Cubic Mo3ZnN from first principles

This crystal was derived from Ir3CdN (Pm-3m; itself made from Co3CdN by substitution) by replacing Cd by Zn, then replacing Ir by Mo.

How was it computed?
VASP relaxed the cell in PBE, with PBE PAW potentials (N, Zn, Mo_sv), a 520 eV cutoff, Gaussian smearing of 0.1 eV. A copy was also relaxed with the machine-learned potential PET-OMat-S.

Computing times, on virtual CPUs of a shared server
Method | k-points | Work | Runs | Total CPU time
PBE (VASP) | 9×9×9 | 6 cells of 5 atoms, relaxed | 30 | 38 min
r2SCAN (VASP) | 9×9×9 | 6 cells of 5 atoms, fixed geometry | 6 | 59 min
PET-OMat-S | n/a | 6 cells of 5 atoms, relaxed, some with phonons and elastic constants | 61 | 0.4 min
This crystal was computed as one of a series. A total includes any relaxation, mostly from another method's geometry, and further runs for band edges, spin states, other properties or references, whose cells and meshes can differ.

The density of states is a broadened average over interpolated bands, and can be 20% or more from the value at the Fermi level itself.

Where are the atoms?
data_Mo3ZnN
_symmetry_space_group_name_H-M 'Pm-3m'
_symmetry_Int_Tables_number 221
_cell_length_a 4.101
_cell_length_b 4.101
_cell_length_c 4.101
_cell_angle_alpha 90
_cell_angle_beta 90
_cell_angle_gamma 90
loop_
_atom_site_label
_atom_site_fract_x
_atom_site_fract_y
_atom_site_fract_z
N1 0.5 0.5 0.5
Zn1 0 0 0
Mo1 0 0.5 0.5

What does the calculation predict?
Method | Formation energy (eV/atom) | Volume per atom (Å³) | Bulk modulus (GPa) | Density of states at E_F (states/eV per atom)
PBE | −0.087 | 13.80 | n/a | 0.68
PET-OMat-S | −0.111 | 13.73 | 238 | n/a

It has no band gap in PBE, and the states at the Fermi level are mainly Mo d.

What is known of its stability?
At 0 K, PET-OMat-S finds it unstable, with imaginary vibration at the zone centre (down to 35i cm⁻¹).